Relaxed structures from a DFT study of Ru on Ge's site in Ge (Fd-3m)

They can include metastable forms and reference structures, such as a clean host or a free molecule. Learned potentials proposed many of the starting structures, and made any amorphous part.

A periodic cell (Ge53Ru, charge -2), relaxed in r2SCAN:
54
Lattice="8.5147 -8.5147 0 8.5147 0 8.5147 0 -8.5147 8.5147" pbc="T T T"
Ge 7.972 -6.565 1.922
Ge 1.951 -0.534 1.921
Ge 4.97 -3.543 2.08
Ge 9.262 -10.586 3.472
Ge 6.442 -7.766 3.474
Ge 3.563 -4.95 3.54
Ge 7.803 -9.227 4.913
Ge 4.995 -6.389 4.924
Ge 10.646 -6.384 4.923
Ge 7.819 -3.555 4.945
Ge 2.12 -3.527 4.929
Ge 4.95 -0.701 4.939
Ge 9.304 -13.471 6.435
Ge 6.406 -10.628 6.377
Ge 12.061 -10.647 6.373
Ge 9.222 -7.807 6.363
Ge 3.577 -7.724 6.427
Ge 6.386 -4.965 6.373
Ge 7.818 -12.056 7.79
Ge 4.979 -9.216 7.788
Ge 10.64 -9.223 7.794
Ge 7.807 -6.388 7.795
Ge 13.472 -6.386 7.794
Ge 4.96 -3.556 7.78
Ge 10.639 -3.55 7.795
Ge 2.233 -6.307 7.967
Ge 7.706 -0.781 8.03
Ru 9.227 -16.313 8.917
Ge 6.427 -13.518 9.208
Ge 3.511 -10.598 9.208
Ge 9.232 -10.641 9.241
Ge 6.388 -7.798 9.24
Ge 12.06 -7.81 9.238
Ge 9.22 -4.968 9.238
Ge 12.146 -13.4 9.263
Ge 14.803 -10.741 9.268
Ge 10.655 -12.052 10.673
Ge 7.816 -9.214 10.66
Ge 13.465 -9.24 10.673
Ge 4.978 -6.374 10.672
Ge 10.634 -6.396 10.659
Ge 7.789 -3.565 10.674
Ge 12.006 -16.356 11.997
Ge 9.188 -13.539 11.996
Ge 14.925 -13.512 12.13
Ge 6.376 -10.655 12.06
Ge 12.034 -10.619 12.13
Ge 9.226 -7.804 12.124
Ge 13.481 -12.063 13.497
Ge 10.634 -9.204 13.579
Ge 7.821 -6.402 13.58
Ge 12.044 -13.495 14.895
Ge 14.89 -16.386 14.963
Ge 9.159 -10.633 14.971

A periodic cell (Ge53Ru, charge -2, atomic moments summing to 1.3 μB), relaxed in r2SCAN:
54
Lattice="8.5147 -8.5147 0 8.5147 0 8.5147 0 -8.5147 8.5147" pbc="T T T"
Ge 7.921 -6.505 2.095
Ge 4.966 -3.549 2.086
Ge 2.018 -0.587 2.098
Ge 9.243 -10.617 3.538
Ge 6.409 -7.785 3.54
Ge 3.559 -4.955 3.551
Ge 7.799 -9.23 4.956
Ge 4.967 -6.39 4.954
Ge 10.655 -6.374 4.96
Ge 2.123 -3.548 4.955
Ge 7.809 -3.548 4.953
Ge 4.967 -0.707 4.953
Ge 9.265 -13.484 6.395
Ge 12.072 -10.653 6.385
Ge 6.388 -10.641 6.395
Ge 3.547 -7.763 6.392
Ge 9.227 -7.803 6.384
Ge 6.375 -4.958 6.385
Ge 7.812 -12.077 7.793
Ge 4.952 -9.217 7.791
Ge 10.648 -9.228 7.801
Ge 7.801 -6.381 7.8
Ge 13.496 -6.391 7.791
Ge 4.967 -3.547 7.816
Ge 10.637 -3.532 7.794
Ge 2.087 -6.435 7.86
Ge 7.842 -0.662 7.856
Ru 9.223 -16.324 9.18
Ge 6.435 -13.531 9.238
Ge 12.052 -13.493 9.179
Ge 9.226 -10.652 9.232
Ge 3.499 -10.593 9.238
Ge 14.912 -10.63 9.181
Ge 6.377 -7.803 9.232
Ge 12.073 -7.805 9.232
Ge 9.223 -4.957 9.232
Ge 10.652 -12.085 10.636
Ge 7.805 -9.224 10.646
Ge 13.507 -9.229 10.636
Ge 4.945 -6.376 10.636
Ge 10.643 -6.386 10.646
Ge 7.8 -3.521 10.636
Ge 12.045 -16.332 12.059
Ge 9.212 -13.504 12.055
Ge 14.907 -13.481 12.055
Ge 6.374 -10.656 12.063
Ge 12.061 -10.637 12.055
Ge 9.224 -7.805 12.084
Ge 13.483 -12.06 13.472
Ge 10.65 -9.228 13.499
Ge 7.801 -6.379 13.498
Ge 14.9 -16.356 14.902
Ge 12.066 -13.477 14.911
Ge 9.188 -10.641 14.906

A periodic cell (Ge53Ru, charge -4), relaxed in r2SCAN:
54
Lattice="8.5147 -8.5147 0 8.5147 0 8.5147 0 -8.5147 8.5147" pbc="T T T"
Ge 5.02 -3.493 2.083
Ge 8.065 -6.519 2.183
Ge 1.994 -0.43 2.16
Ge 9.25 -10.571 3.48
Ge 6.447 -7.784 3.491
Ge 3.59 -4.924 3.522
Ge 7.809 -9.223 4.946
Ge 5.062 -6.351 4.883
Ge 2.167 -3.447 4.88
Ge 10.685 -6.341 5.036
Ge 7.77 -3.498 5.145
Ge 5.011 -0.743 5.143
Ge 9.214 -13.397 6.176
Ge 3.632 -7.826 6.17
Ge 6.388 -10.645 6.384
Ge 9.229 -7.805 6.414
Ge 12.111 -10.775 6.52
Ge 6.258 -4.924 6.516
Ge 2.173 -6.355 7.334
Ge 7.827 -12.091 7.768
Ge 4.943 -9.205 7.766
Ge 10.665 -9.249 7.812
Ge 7.784 -6.37 7.809
Ge 13.56 -6.357 7.825
Ge 10.666 -3.466 7.828
Ge 8.116 -0.38 8.09
Ge 4.703 -3.82 8.158
Ge 14.95 -10.59 8.936
Ru 9.595 -15.92 9.221
Ge 9.228 -10.672 9.245
Ge 6.364 -7.809 9.245
Ge 12.112 -7.809 9.233
Ge 9.217 -4.92 9.233
Ge 6.523 -13.535 9.304
Ge 3.496 -10.505 9.302
Ge 11.395 -14.16 9.506
Ge 7.779 -9.256 10.649
Ge 13.594 -9.27 10.561
Ge 10.663 -6.366 10.62
Ge 7.76 -3.432 10.559
Ge 10.569 -12.166 10.676
Ge 4.873 -6.468 10.682
Ge 14.866 -13.461 11.947
Ge 12.079 -10.679 11.946
Ge 9.227 -7.803 12.041
Ge 12.096 -16.396 12.239
Ge 9.147 -13.442 12.241
Ge 6.383 -10.645 12.164
Ge 13.484 -12.058 13.429
Ge 10.653 -9.297 13.402
Ge 7.738 -6.371 13.402
Ge 15.022 -16.336 14.996
Ge 12.107 -13.432 14.962
Ge 9.199 -10.514 15.006

A periodic cell (Ge53Ru, charge -3, atomic moments summing to 0.7 μB), relaxed in r2SCAN:
54
Lattice="8.5147 -8.5147 0 8.5147 0 8.5147 0 -8.5147 8.5147" pbc="T T T"
Ge 8.086 -6.44 2.015
Ge 2.066 -0.424 2.013
Ge 4.985 -3.527 2.137
Ge 9.266 -10.536 3.414
Ge 6.492 -7.758 3.414
Ge 3.557 -4.957 3.572
Ge 7.83 -9.196 4.889
Ge 5.052 -6.417 4.892
Ge 2.101 -3.458 4.892
Ge 10.665 -6.364 5.008
Ge 7.729 -3.539 5.148
Ge 4.973 -0.789 5.152
Ge 9.174 -13.434 6.274
Ge 6.415 -10.611 6.347
Ge 3.593 -7.857 6.277
Ge 9.22 -7.811 6.409
Ge 12.06 -10.794 6.519
Ge 6.24 -4.974 6.51
Ge 2.577 -5.941 7.35
Ge 7.799 -12.052 7.771
Ge 4.974 -9.231 7.774
Ge 10.652 -9.247 7.817
Ge 7.782 -6.382 7.816
Ge 13.52 -6.368 7.817
Ge 10.656 -3.508 7.819
Ge 4.66 -3.865 8.108
Ge 8.075 -0.428 8.07
Ge 14.918 -10.626 8.948
Ru 9.665 -15.872 9.015
Ge 12.091 -7.813 9.242
Ge 9.214 -4.941 9.242
Ge 6.462 -13.494 9.26
Ge 9.215 -10.665 9.253
Ge 3.53 -10.566 9.262
Ge 6.366 -7.817 9.255
Ge 11.38 -14.168 9.724
Ge 13.594 -9.26 10.554
Ge 10.651 -6.379 10.639
Ge 7.768 -3.439 10.554
Ge 10.565 -12.101 10.74
Ge 7.773 -9.26 10.671
Ge 4.928 -6.473 10.748
Ge 14.906 -13.442 11.995
Ge 12.104 -10.634 11.994
Ge 9.218 -7.812 12.064
Ge 12.089 -16.421 12.219
Ge 9.13 -13.45 12.216
Ge 6.369 -10.66 12.169
Ge 10.632 -9.288 13.446
Ge 7.742 -6.397 13.446
Ge 13.492 -12.05 13.451
Ge 12.09 -13.45 14.93
Ge 14.978 -16.353 15.001
Ge 9.188 -10.561 15.004

A periodic cell (Ge127Ru, charge -2), relaxed in r2SCAN:
128
Lattice="11.353 -11.353 0 11.353 0 11.353 0 -11.353 11.353" pbc="T T T"
Ge 10.807 -9.404 1.943
Ge 1.956 -0.54 1.942
Ge 7.827 -6.404 2.11
Ge 4.95 -3.527 2.11
Ge 12.094 -13.426 3.484
Ge 9.278 -10.614 3.487
Ge 6.396 -7.802 3.548
Ge 3.552 -4.959 3.547
Ge 10.641 -12.068 4.927
Ge 7.829 -9.237 4.934
Ge 13.489 -9.219 4.93
Ge 10.66 -6.406 4.934
Ge 2.117 -3.526 4.933
Ge 4.947 -0.694 4.935
Ge 4.97 -6.384 4.962
Ge 7.805 -3.548 4.962
Ge 12.078 -16.308 6.38
Ge 9.239 -13.47 6.382
Ge 14.899 -13.479 6.368
Ge 6.401 -10.628 6.378
Ge 12.063 -10.643 6.356
Ge 3.555 -7.798 6.396
Ge 9.229 -7.808 6.367
Ge 6.387 -4.966 6.388
Ge 10.648 -14.9 7.797
Ge 7.809 -12.059 7.796
Ge 13.478 -12.058 7.787
Ge 4.975 -9.225 7.804
Ge 10.649 -9.228 7.787
Ge 16.319 -9.225 7.798
Ge 2.126 -6.385 7.81
Ge 7.814 -6.396 7.793
Ge 13.482 -6.387 7.799
Ge 4.959 -3.539 7.793
Ge 10.65 -3.54 7.819
Ge 7.808 -0.706 7.813
Ge 9.238 -16.317 9.232
Ge 14.907 -16.315 9.226
Ge 6.393 -13.471 9.231
Ge 12.068 -13.479 9.223
Ge 17.734 -13.487 9.225
Ge 9.229 -10.638 9.222
Ge 14.899 -10.649 9.223
Ge 6.393 -7.8 9.226
Ge 12.058 -7.807 9.224
Ge 9.219 -4.973 9.224
Ge 12.123 -19.169 9.286
Ge 3.551 -10.583 9.277
Ge 10.648 -17.747 10.641
Ge 7.814 -14.894 10.643
Ge 13.48 -14.902 10.648
Ge 4.964 -12.06 10.639
Ge 10.647 -12.06 10.642
Ge 16.323 -12.06 10.648
Ge 7.806 -9.227 10.648
Ge 13.483 -9.224 10.642
Ge 19.162 -9.222 10.641
Ge 10.647 -6.383 10.648
Ge 16.315 -6.389 10.644
Ge 5.011 -6.343 10.64
Ge 7.76 -3.595 10.638
Ge 13.482 -3.539 10.642
Ge 2.23 -9.142 10.799
Ge 10.553 -0.779 10.848
Ru 12.071 -21.987 11.778
Ge 9.274 -19.208 12.07
Ge 15.002 -19.06 12.08
Ge 6.389 -16.318 12.058
Ge 12.068 -16.329 12.074
Ge 17.74 -16.32 12.068
Ge 20.471 -13.587 12.086
Ge 9.231 -13.476 12.077
Ge 14.902 -13.483 12.07
Ge 3.5 -13.431 12.069
Ge 6.378 -10.64 12.073
Ge 12.064 -10.642 12.071
Ge 17.75 -10.648 12.074
Ge 9.225 -7.804 12.069
Ge 14.898 -7.808 12.077
Ge 12.059 -4.957 12.073
Ge 13.493 -17.744 13.498
Ge 10.654 -14.9 13.487
Ge 16.322 -14.903 13.49
Ge 7.807 -12.054 13.487
Ge 13.483 -12.062 13.491
Ge 19.159 -12.075 13.503
Ge 4.966 -9.214 13.498
Ge 10.645 -9.224 13.491
Ge 16.323 -9.231 13.488
Ge 7.805 -6.385 13.49
Ge 13.475 -6.385 13.488
Ge 10.633 -3.546 13.501
Ge 14.845 -22.025 14.837
Ge 12.035 -19.219 14.835
Ge 17.75 -19.163 14.922
Ge 9.224 -16.326 14.901
Ge 14.896 -16.312 14.922
Ge 20.583 -16.331 14.922
Ge 6.38 -13.482 14.901
Ge 12.064 -13.479 14.922
Ge 17.727 -13.478 14.923
Ge 9.229 -10.643 14.922
Ge 14.9 -10.644 14.921
Ge 12.063 -7.808 14.922
Ge 16.322 -17.739 16.331
Ge 13.487 -14.889 16.348
Ge 19.16 -14.9 16.331
Ge 10.653 -12.054 16.344
Ge 16.312 -12.064 16.348
Ge 7.817 -9.221 16.348
Ge 13.477 -9.231 16.343
Ge 10.642 -6.396 16.349
Ge 17.731 -22.008 17.737
Ge 14.89 -19.169 17.736
Ge 12.053 -16.327 17.739
Ge 9.221 -13.486 17.75
Ge 20.6 -19.18 17.796
Ge 17.741 -16.32 17.756
Ge 14.881 -13.459 17.796
Ge 12.065 -10.643 17.792
Ge 19.162 -17.741 19.173
Ge 16.32 -14.898 19.173
Ge 13.47 -12.046 19.242
Ge 10.659 -9.239 19.241
Ge 20.587 -22.05 20.647
Ge 17.734 -19.166 20.585
Ge 14.891 -16.322 20.585
Ge 12.007 -13.457 20.656

A periodic cell (Ge127Ru, charge -1, atomic moments summing to 0.7 μB), relaxed in r2SCAN:
128
Lattice="11.353 -11.353 0 11.353 0 11.353 0 -11.353 11.353" pbc="T T T"
Ge 10.731 -9.331 2.037
Ge 2.024 -0.618 2.035
Ge 7.817 -6.396 2.117
Ge 4.958 -3.536 2.118
Ge 12.073 -13.459 3.516
Ge 9.243 -10.631 3.519
Ge 6.39 -7.806 3.546
Ge 3.546 -4.962 3.545
Ge 10.642 -12.063 4.941
Ge 13.482 -9.225 4.943
Ge 7.813 -9.233 4.951
Ge 4.969 -6.382 4.958
Ge 10.652 -6.396 4.951
Ge 7.804 -3.55 4.96
Ge 2.119 -3.54 4.95
Ge 4.957 -0.701 4.95
Ge 12.067 -16.317 6.385
Ge 9.232 -13.473 6.375
Ge 14.898 -13.482 6.375
Ge 6.39 -10.636 6.384
Ge 12.061 -10.644 6.369
Ge 3.557 -7.797 6.393
Ge 9.223 -7.807 6.375
Ge 6.386 -4.967 6.387
Ge 10.643 -14.897 7.795
Ge 7.808 -12.062 7.794
Ge 13.479 -12.06 7.792
Ge 4.968 -9.226 7.806
Ge 10.645 -9.226 7.792
Ge 16.317 -9.223 7.797
Ge 2.127 -6.387 7.807
Ge 7.81 -6.39 7.797
Ge 13.484 -6.389 7.798
Ge 4.963 -3.543 7.796
Ge 10.649 -3.538 7.814
Ge 7.812 -0.705 7.812
Ge 9.237 -16.321 9.227
Ge 14.91 -16.325 9.223
Ge 6.386 -13.47 9.226
Ge 12.068 -13.483 9.223
Ge 17.743 -13.49 9.222
Ge 3.542 -10.616 9.249
Ge 9.222 -10.637 9.222
Ge 14.901 -10.649 9.223
Ge 6.381 -7.796 9.222
Ge 12.057 -7.805 9.224
Ge 9.218 -4.962 9.222
Ge 12.091 -19.168 9.252
Ge 10.65 -17.747 10.638
Ge 7.81 -14.896 10.631
Ge 13.484 -14.908 10.638
Ge 4.96 -12.058 10.637
Ge 10.645 -12.06 10.634
Ge 16.326 -12.065 10.639
Ge 7.797 -9.222 10.638
Ge 13.481 -9.225 10.637
Ge 19.164 -9.225 10.639
Ge 4.986 -6.367 10.647
Ge 10.641 -6.38 10.639
Ge 16.317 -6.388 10.633
Ge 7.788 -3.565 10.645
Ge 13.48 -3.539 10.64
Ge 2.146 -9.217 10.731
Ge 10.636 -0.708 10.763
Ru 12.07 -21.987 11.961
Ge 9.254 -19.187 12.063
Ge 14.935 -19.126 12.053
Ge 6.388 -16.318 12.052
Ge 12.066 -16.327 12.067
Ge 17.74 -16.319 12.06
Ge 3.519 -13.451 12.063
Ge 9.227 -13.478 12.064
Ge 14.904 -13.486 12.063
Ge 20.542 -13.516 12.058
Ge 6.378 -10.641 12.067
Ge 12.062 -10.643 12.069
Ge 17.746 -10.646 12.066
Ge 9.219 -7.802 12.063
Ge 14.9 -7.807 12.066
Ge 12.06 -4.96 12.066
Ge 13.49 -17.748 13.478
Ge 10.651 -14.898 13.477
Ge 16.324 -14.904 13.482
Ge 7.807 -12.056 13.477
Ge 13.486 -12.065 13.483
Ge 19.164 -12.07 13.481
Ge 4.958 -9.217 13.48
Ge 10.641 -9.22 13.483
Ge 16.32 -9.23 13.479
Ge 7.801 -6.382 13.482
Ge 13.476 -6.387 13.478
Ge 10.635 -3.542 13.48
Ge 14.873 -22.01 14.866
Ge 12.051 -19.187 14.864
Ge 17.739 -19.162 14.903
Ge 9.228 -16.323 14.897
Ge 14.897 -16.32 14.902
Ge 20.581 -16.321 14.903
Ge 6.384 -13.479 14.899
Ge 12.064 -13.481 14.912
Ge 17.737 -13.477 14.904
Ge 9.224 -10.643 14.912
Ge 14.901 -10.643 14.913
Ge 12.063 -7.805 14.914
Ge 16.32 -17.739 16.318
Ge 13.489 -14.898 16.328
Ge 19.158 -14.901 16.317
Ge 10.646 -12.06 16.33
Ge 16.319 -12.065 16.329
Ge 7.807 -9.219 16.329
Ge 13.482 -9.224 16.333
Ge 10.639 -6.387 16.329
Ge 17.737 -22.001 17.738
Ge 14.893 -19.167 17.729
Ge 12.06 -16.321 17.74
Ge 17.739 -16.32 17.744
Ge 9.22 -13.486 17.746
Ge 20.587 -19.167 17.763
Ge 14.893 -13.471 17.763
Ge 12.063 -10.643 17.761
Ge 19.16 -17.738 19.163
Ge 16.32 -14.899 19.163
Ge 13.478 -12.054 19.191
Ge 10.651 -9.228 19.191
Ge 20.593 -22.016 20.613
Ge 17.739 -19.166 20.579
Ge 14.891 -16.318 20.581
Ge 12.042 -13.459 20.617

A periodic cell (Ge127Ru, charge -2), relaxed in r2SCAN:
128
Lattice="11.353 -11.353 0 11.353 0 11.353 0 -11.353 11.353" pbc="T T T"
Ge 2.019 -0.599 2.027
Ge 10.72 -9.308 2.095
Ge 7.814 -6.393 2.127
Ge 4.954 -3.533 2.122
Ge 12.077 -13.453 3.518
Ge 9.23 -10.63 3.541
Ge 6.391 -7.803 3.548
Ge 3.551 -4.958 3.549
Ge 10.643 -12.065 4.954
Ge 7.809 -9.231 4.969
Ge 13.484 -9.224 4.954
Ge 4.972 -6.383 4.965
Ge 10.651 -6.391 4.969
Ge 2.122 -3.534 4.956
Ge 7.808 -3.547 4.964
Ge 4.956 -0.7 4.955
Ge 12.065 -16.313 6.382
Ge 9.234 -13.479 6.386
Ge 14.903 -13.481 6.378
Ge 6.392 -10.64 6.387
Ge 12.061 -10.642 6.374
Ge 3.557 -7.798 6.391
Ge 9.223 -7.802 6.38
Ge 6.39 -4.964 6.382
Ge 10.647 -14.905 7.812
Ge 7.81 -12.065 7.81
Ge 13.483 -12.063 7.8
Ge 4.981 -9.227 7.805
Ge 10.648 -9.224 7.803
Ge 16.323 -9.227 7.811
Ge 2.131 -6.381 7.807
Ge 7.812 -6.385 7.804
Ge 13.484 -6.386 7.807
Ge 10.651 -3.554 7.809
Ge 4.971 -3.544 7.801
Ge 7.806 -0.706 7.811
Ge 12.092 -19.174 9.245
Ge 9.231 -16.328 9.233
Ge 14.909 -16.317 9.22
Ge 6.387 -13.48 9.232
Ge 12.069 -13.482 9.225
Ge 17.739 -13.481 9.224
Ge 3.552 -10.627 9.231
Ge 9.225 -10.636 9.226
Ge 14.901 -10.648 9.225
Ge 6.39 -7.797 9.22
Ge 12.059 -7.8 9.226
Ge 9.222 -4.963 9.221
Ge 13.488 -14.909 10.649
Ge 4.957 -12.067 10.646
Ge 10.647 -12.064 10.647
Ge 13.487 -9.222 10.648
Ge 19.176 -9.224 10.646
Ge 4.976 -6.383 10.647
Ge 7.807 -3.549 10.648
Ge 13.486 -3.535 10.643
Ge 10.648 -17.761 10.65
Ge 7.81 -14.905 10.651
Ge 16.326 -12.064 10.653
Ge 2.125 -9.274 10.696
Ge 7.803 -9.222 10.65
Ge 10.644 -6.38 10.651
Ge 16.324 -6.386 10.652
Ge 10.705 -0.686 10.719
Ru 12.04 -21.947 12.009
Ge 14.902 -19.162 12.049
Ge 9.251 -19.187 12.09
Ge 6.385 -16.315 12.072
Ge 12.067 -16.333 12.061
Ge 17.739 -16.317 12.062
Ge 9.226 -13.48 12.07
Ge 14.902 -13.484 12.067
Ge 20.583 -13.477 12.052
Ge 3.514 -13.448 12.08
Ge 6.375 -10.639 12.061
Ge 12.064 -10.64 12.065
Ge 17.752 -10.643 12.063
Ge 9.222 -7.799 12.066
Ge 14.902 -7.802 12.072
Ge 12.062 -4.953 12.063
Ge 13.487 -17.758 13.486
Ge 10.65 -14.91 13.485
Ge 16.324 -14.906 13.492
Ge 7.802 -12.059 13.486
Ge 13.484 -12.065 13.49
Ge 19.171 -12.069 13.489
Ge 4.959 -9.221 13.489
Ge 10.644 -9.223 13.489
Ge 16.328 -9.23 13.487
Ge 7.803 -6.382 13.49
Ge 13.481 -6.38 13.488
Ge 10.64 -3.538 13.489
Ge 14.872 -22.009 14.87
Ge 12.046 -19.17 14.89
Ge 17.738 -19.16 14.906
Ge 9.225 -16.325 14.902
Ge 14.894 -16.324 14.903
Ge 20.58 -16.318 14.906
Ge 6.38 -13.481 14.901
Ge 12.059 -13.481 14.907
Ge 17.738 -13.477 14.905
Ge 9.225 -10.644 14.907
Ge 14.901 -10.64 14.907
Ge 12.065 -7.804 14.907
Ge 16.32 -17.742 16.328
Ge 13.483 -14.903 16.329
Ge 19.16 -14.9 16.329
Ge 10.644 -12.065 16.335
Ge 16.321 -12.064 16.333
Ge 7.809 -9.224 16.332
Ge 13.486 -9.223 16.335
Ge 10.643 -6.389 16.331
Ge 17.734 -21.998 17.737
Ge 14.896 -19.165 17.739
Ge 12.057 -16.321 17.739
Ge 17.738 -16.319 17.746
Ge 9.22 -13.487 17.747
Ge 20.586 -19.165 17.756
Ge 14.892 -13.476 17.752
Ge 12.063 -10.642 17.753
Ge 19.16 -17.742 19.167
Ge 16.32 -14.9 19.168
Ge 13.482 -12.06 19.185
Ge 10.651 -9.231 19.188
Ge 20.598 -22.023 20.604
Ge 17.742 -19.161 20.585
Ge 14.899 -16.319 20.584
Ge 12.045 -13.472 20.591

A periodic cell (Ge127Ru), relaxed in r2SCAN:
128
Lattice="11.353 -11.353 0 11.353 0 11.353 0 -11.353 11.353" pbc="T T T"
Ge 10.69 -9.27 2.089
Ge 7.811 -6.392 2.133
Ge 4.962 -3.543 2.133
Ge 2.083 -0.666 2.086
Ge 12.054 -13.475 3.537
Ge 9.23 -10.649 3.537
Ge 6.385 -7.806 3.547
Ge 3.548 -4.969 3.548
Ge 10.643 -12.062 4.967
Ge 7.81 -9.22 4.962
Ge 13.483 -9.223 4.968
Ge 4.965 -6.39 4.969
Ge 10.642 -6.39 4.96
Ge 2.132 -3.545 4.961
Ge 7.809 -3.546 4.969
Ge 4.963 -0.713 4.96
Ge 12.058 -16.316 6.383
Ge 9.223 -13.482 6.379
Ge 14.903 -13.484 6.384
Ge 6.389 -10.646 6.381
Ge 12.062 -10.642 6.386
Ge 3.544 -7.808 6.389
Ge 9.222 -7.8 6.384
Ge 6.386 -4.967 6.381
Ge 10.641 -14.898 7.803
Ge 7.806 -12.065 7.802
Ge 13.484 -12.064 7.802
Ge 4.964 -9.226 7.806
Ge 10.642 -9.221 7.802
Ge 16.321 -9.222 7.803
Ge 2.126 -6.39 7.808
Ge 7.801 -6.384 7.806
Ge 13.485 -6.386 7.802
Ge 4.97 -3.552 7.805
Ge 10.646 -3.545 7.809
Ge 7.81 -0.708 7.808
Ge 12.056 -19.168 9.234
Ge 9.22 -16.315 9.221
Ge 14.897 -16.319 9.223
Ge 6.388 -13.484 9.221
Ge 12.062 -13.479 9.221
Ge 17.74 -13.48 9.222
Ge 3.539 -10.648 9.233
Ge 9.225 -10.643 9.219
Ge 14.901 -10.642 9.22
Ge 6.383 -7.807 9.223
Ge 12.064 -7.804 9.219
Ge 9.226 -4.966 9.221
Ge 10.637 -17.738 10.64
Ge 7.803 -14.901 10.648
Ge 13.477 -14.901 10.642
Ge 4.968 -12.067 10.64
Ge 10.644 -12.061 10.642
Ge 16.323 -12.059 10.64
Ge 7.804 -9.229 10.64
Ge 13.482 -9.225 10.64
Ge 19.159 -9.219 10.64
Ge 4.965 -6.387 10.639
Ge 10.647 -6.386 10.64
Ge 16.323 -6.386 10.648
Ge 13.487 -3.551 10.639
Ge 7.807 -3.548 10.639
Ge 2.08 -9.274 10.693
Ge 10.694 -0.662 10.694
Ru 12.064 -21.997 12.07
Ge 9.236 -19.169 12.061
Ge 14.893 -19.165 12.063
Ge 6.386 -16.319 12.067
Ge 12.059 -16.322 12.061
Ge 17.739 -16.319 12.068
Ge 3.537 -13.473 12.057
Ge 9.225 -13.479 12.061
Ge 14.9 -13.479 12.054
Ge 20.584 -13.474 12.064
Ge 6.383 -10.645 12.06
Ge 12.063 -10.643 12.061
Ge 17.742 -10.64 12.059
Ge 9.224 -7.806 12.054
Ge 14.899 -7.806 12.062
Ge 12.065 -4.966 12.059
Ge 13.485 -17.737 13.481
Ge 10.644 -14.9 13.482
Ge 16.317 -14.898 13.479
Ge 7.806 -12.062 13.481
Ge 13.483 -12.064 13.48
Ge 19.157 -12.065 13.481
Ge 4.968 -9.222 13.48
Ge 10.642 -9.224 13.479
Ge 16.32 -9.225 13.481
Ge 7.809 -6.389 13.479
Ge 13.482 -6.386 13.482
Ge 10.642 -3.55 13.479
Ge 14.892 -21.989 14.889
Ge 12.07 -19.165 14.89
Ge 17.739 -19.157 14.898
Ge 9.225 -16.319 14.9
Ge 14.9 -16.318 14.899
Ge 20.577 -16.32 14.898
Ge 6.388 -13.482 14.9
Ge 12.062 -13.479 14.899
Ge 17.738 -13.482 14.898
Ge 9.225 -10.643 14.899
Ge 14.899 -10.642 14.899
Ge 12.062 -7.807 14.899
Ge 16.321 -17.738 16.316
Ge 13.48 -14.901 16.32
Ge 19.158 -14.902 16.316
Ge 10.646 -12.061 16.321
Ge 16.321 -12.062 16.317
Ge 7.804 -9.227 16.318
Ge 13.479 -9.226 16.321
Ge 10.645 -6.386 16.318
Ge 17.735 -21.995 17.736
Ge 14.903 -19.156 17.734
Ge 20.573 -19.155 17.733
Ge 12.064 -16.323 17.736
Ge 17.739 -16.32 17.735
Ge 9.228 -13.479 17.742
Ge 14.904 -13.483 17.735
Ge 12.062 -10.643 17.744
Ge 19.158 -17.738 19.156
Ge 16.321 -14.902 19.155
Ge 13.486 -12.067 19.158
Ge 10.638 -9.22 19.157
Ge 20.588 -21.992 20.589
Ge 17.738 -19.154 20.574
Ge 14.906 -16.323 20.574
Ge 12.069 -13.473 20.587
